Computed properties of ScNbVMo (Pm)

The starting structure is that of TiMo (Cmmm), with half of the Mo replaced by Nb and Ti replaced by equal parts of Sc and V in one ordered arrangement.

GPAW relaxed the cell in PBE, with GPAW's PBE PAW data sets, plane waves to 500 eV, Gaussian smearing of 0.1 eV. That geometry also served for r2SCAN+rVV10 (VASP). A copy was also relaxed with the machine-learned potential PET-OMAD-S.

Computing times, on virtual CPUs of a shared server
Method | k-points | One run
PBE (GPAW) | 12×8×6 | 3.5 min on 2 CPUs
r2SCAN+rVV10 (VASP) | 12×8×6 | not given
PET-OMAD-S | n/a | under 1 s on 1 CPU
One run is the wall time to compute the 4-atom cell from scratch, at fixed geometry with those k-points, plus any analysis of its bands, orbitals and charges, which differs between methods.

The density of states is a broadened average over interpolated bands, and can be 20% or more from the value at the Fermi level itself. The Fermi velocity is from interpolated bands, which at times puts it 10 to 20% too low. The k-mesh alone can make changes of about 3% in the density of states, so its trend here is hardly resolved.

Property | PBE | PET-OMAD-S | r2SCAN+rVV10
Formation energy (eV/atom) | 0.146 | 0.133 | n/a
Volume per atom (Å³) | 17.07 | 16.39 | n/a
Bulk modulus (GPa) | n/a | 135 | n/a
Density of states at E_F (states/eV per atom) | 1.28 | n/a | 1.14
Mean Fermi velocity (10⁵ m/s) | 2.8 | n/a | 2.9

It has no band gap in PBE.

At 0 K, PET-OMAD-S finds no imaginary vibration in a supercell of 64 atoms. In PBE it is unstable against its elements.

Monoclinic, Pm (No. 6), with a = 2.828 Å, b = 4.463 Å, c = 5.503 Å, β = 100.6°
Sc 1b (0.780, 1/2, 0.241)
V 1b (0.218, 1/2, 0.760)
Nb 1a (0.484, 0, 0.514)
Mo 1a (0.019, 0, 0.984)